Relaxed structures: Ir4Zn3Si

In Ir4Zn3Si, one Zn atom in 12 (14-fold site) was replaced by Cu or In. All runs used one cell of 32 atoms, in which the atoms and the lattice relaxed.

Ir4Zn3Si (I4/mmm), relaxed in HSE12:
{"group": "I4/mmm", "cell": {"a": 4.196, "c": 12.005}, "sites": [["Ir", "8g", 0, 0.5, 0.1194], ["Si", "2b", 0, 0, 0.5], ["Zn", "2a", 0, 0, 0], ["Zn", "4e", 0, 0, 0.2473]]}

Cu substituting for Zn (14-fold site) in Ir4Zn3Si (I4/mmm), 1 in 12, relaxed in r2SCAN:
{"group": "I4mm", "cell": {"a": 5.941, "c": 23.995}, "sites": [["Cu", "2a", 0, 0, 0.8737], ["Ir", "8c", 0.2482, 0.2482, 0.9399], ["Ir", "8c", 0.2487, 0.2487, 0.8101], ["Ir", "8c", 0.2494, 0.2494, 0.5601], ["Ir", "8c", 0.2495, 0.2495, 0.1899], ["Si", "2a", 0, 0, 0.0001], ["Si", "2a", 0, 0, 0.4987], ["Si", "4b", 0, 0.5, 0.2502], ["Zn", "2a", 0, 0, 0.1261], ["Zn", "2a", 0, 0, 0.2507], ["Zn", "2a", 0, 0, 0.3737], ["Zn", "2a", 0, 0, 0.6266], ["Zn", "2a", 0, 0, 0.7499], ["Zn", "4b", 0, 0.5, 0.1237], ["Zn", "4b", 0, 0.5, 0.3763], ["Zn", "4b", 0, 0.5, 0.5]]}

Cu substituting for Zn (14-fold site) in Ir4Zn3Si (I4/mmm), 1 in 12, relaxed in PBEsol:
{"group": "I4mm", "cell": {"a": 5.927, "c": 23.912}, "sites": [["Cu", "2a", 0, 0, 0.8737], ["Ir", "8c", 0.248, 0.248, 0.9397], ["Ir", "8c", 0.2487, 0.2487, 0.8103], ["Ir", "8c", 0.2494, 0.2494, 0.5602], ["Ir", "8c", 0.2494, 0.2494, 0.1899], ["Si", "2a", 0, 0, 0.0001], ["Si", "2a", 0, 0, 0.4988], ["Si", "4b", 0, 0.5, 0.2502], ["Zn", "2a", 0, 0, 0.126], ["Zn", "2a", 0, 0, 0.2507], ["Zn", "2a", 0, 0, 0.3738], ["Zn", "2a", 0, 0, 0.6265], ["Zn", "2a", 0, 0, 0.7499], ["Zn", "4b", 0, 0.5, 0.1238], ["Zn", "4b", 0, 0.5, 0.3762], ["Zn", "4b", 0, 0.5, 0.5]]}

Cu substituting for Zn (14-fold site) in Ir4Zn3Si (I4/mmm), 1 in 12, relaxed in HSE06:
{"group": "I4mm", "cell": {"a": 5.935, "c": 24.046}, "sites": [["Cu", "2a", 0, 0, 0.874], ["Ir", "8c", 0.2486, 0.2486, 0.9403], ["Ir", "8c", 0.2487, 0.2487, 0.8096], ["Ir", "8c", 0.2495, 0.2495, 0.1902], ["Ir", "8c", 0.2495, 0.2495, 0.5599], ["Si", "2a", 0, 0, 0.4985], ["Si", "2a", 0, 0, 0.9998], ["Si", "4b", 0, 0.5, 0.2504], ["Zn", "2a", 0, 0, 0.1261], ["Zn", "2a", 0, 0, 0.2507], ["Zn", "2a", 0, 0, 0.3736], ["Zn", "2a", 0, 0, 0.6265], ["Zn", "2a", 0, 0, 0.7499], ["Zn", "4b", 0, 0.5, 0.0001], ["Zn", "4b", 0, 0.5, 0.1237], ["Zn", "4b", 0, 0.5, 0.3763]]}

Cu substituting for Zn (14-fold site) in Ir4Zn3Si (I4/mmm), 1 in 12, relaxed in HSE12:
{"group": "I4mm", "cell": {"a": 5.925, "c": 24.014}, "sites": [["Cu", "2a", 0, 0, 0.8741], ["Ir", "8c", 0.2488, 0.2488, 0.9404], ["Ir", "8c", 0.2488, 0.2488, 0.8096], ["Ir", "8c", 0.2495, 0.2495, 0.1902], ["Ir", "8c", 0.2496, 0.2496, 0.5599], ["Si", "2a", 0, 0, 0.4984], ["Si", "2a", 0, 0, 0.9997], ["Si", "4b", 0, 0.5, 0.2505], ["Zn", "2a", 0, 0, 0.1261], ["Zn", "2a", 0, 0, 0.2507], ["Zn", "2a", 0, 0, 0.3735], ["Zn", "2a", 0, 0, 0.6264], ["Zn", "2a", 0, 0, 0.75], ["Zn", "4b", 0, 0.5, 0.0001], ["Zn", "4b", 0, 0.5, 0.1238], ["Zn", "4b", 0, 0.5, 0.3763]]}

In substituting for Zn (14-fold site) in Ir4Zn3Si (I4/mmm), 1 in 12, relaxed in r2SCAN:
{"group": "I4mm", "cell": {"a": 5.971, "c": 24.213}, "sites": [["In", "2a", 0, 0, 0.8739], ["Ir", "8c", 0.245, 0.245, 0.3076], ["Ir", "8c", 0.2455, 0.2455, 0.4422], ["Ir", "8c", 0.2487, 0.2487, 0.6891], ["Ir", "8c", 0.2493, 0.2493, 0.0608], ["Si", "2a", 0, 0, 0.0019], ["Si", "2a", 0, 0, 0.5033], ["Si", "4b", 0, 0.5, 0.2482], ["Zn", "2a", 0, 0, 0.1268], ["Zn", "2a", 0, 0, 0.2465], ["Zn", "2a", 0, 0, 0.3737], ["Zn", "2a", 0, 0, 0.626], ["Zn", "2a", 0, 0, 0.7493], ["Zn", "4b", 0, 0.5, 0.0014], ["Zn", "4b", 0, 0.5, 0.1236], ["Zn", "4b", 0, 0.5, 0.3766]]}

In substituting for Zn (14-fold site) in Ir4Zn3Si (I4/mmm), 1 in 12, relaxed in PBEsol:
{"group": "I4mm", "cell": {"a": 5.955, "c": 24.144}, "sites": [["In", "2a", 0, 0, 0.8739], ["Ir", "8c", 0.2448, 0.2448, 0.3077], ["Ir", "8c", 0.2454, 0.2454, 0.4421], ["Ir", "8c", 0.2486, 0.2486, 0.689], ["Ir", "8c", 0.2492, 0.2492, 0.0609], ["Si", "2a", 0, 0, 0.0018], ["Si", "2a", 0, 0, 0.5034], ["Si", "4b", 0, 0.5, 0.2482], ["Zn", "2a", 0, 0, 0.1268], ["Zn", "2a", 0, 0, 0.2464], ["Zn", "2a", 0, 0, 0.3739], ["Zn", "2a", 0, 0, 0.6259], ["Zn", "2a", 0, 0, 0.7494], ["Zn", "4b", 0, 0.5, 0.0014], ["Zn", "4b", 0, 0.5, 0.1236], ["Zn", "4b", 0, 0.5, 0.3765]]}

In substituting for Zn (14-fold site) in Ir4Zn3Si (I4/mmm), 1 in 12, relaxed in HSE06:
{"group": "I4mm", "cell": {"a": 5.967, "c": 24.224}, "sites": [["In", "2a", 0, 0, 0.8739], ["Ir", "8c", 0.2457, 0.2457, 0.3075], ["Ir", "8c", 0.2461, 0.2461, 0.4423], ["Ir", "8c", 0.249, 0.249, 0.6894], ["Ir", "8c", 0.2495, 0.2495, 0.0604], ["Si", "2a", 0, 0, 0.0021], ["Si", "2a", 0, 0, 0.5029], ["Si", "4b", 0, 0.5, 0.2483], ["Zn", "2a", 0, 0, 0.1267], ["Zn", "2a", 0, 0, 0.2469], ["Zn", "2a", 0, 0, 0.3738], ["Zn", "2a", 0, 0, 0.6261], ["Zn", "2a", 0, 0, 0.7492], ["Zn", "4b", 0, 0.5, 0.0013], ["Zn", "4b", 0, 0.5, 0.1236], ["Zn", "4b", 0, 0.5, 0.3766]]}

In substituting for Zn (14-fold site) in Ir4Zn3Si (I4/mmm), 1 in 12, relaxed in HSE12:
{"group": "I4mm", "cell": {"a": 5.958, "c": 24.187}, "sites": [["In", "2a", 0, 0, 0.8739], ["Ir", "8c", 0.2458, 0.2458, 0.3076], ["Ir", "8c", 0.2462, 0.2462, 0.4423], ["Ir", "8c", 0.2491, 0.2491, 0.6895], ["Ir", "8c", 0.2496, 0.2496, 0.0604], ["Si", "2a", 0, 0, 0.0021], ["Si", "2a", 0, 0, 0.5028], ["Si", "4b", 0, 0.5, 0.2484], ["Zn", "2a", 0, 0, 0.1267], ["Zn", "2a", 0, 0, 0.247], ["Zn", "2a", 0, 0, 0.3738], ["Zn", "2a", 0, 0, 0.6261], ["Zn", "2a", 0, 0, 0.7491], ["Zn", "4b", 0, 0.5, 0.0012], ["Zn", "4b", 0, 0.5, 0.1236], ["Zn", "4b", 0, 0.5, 0.3766]]}
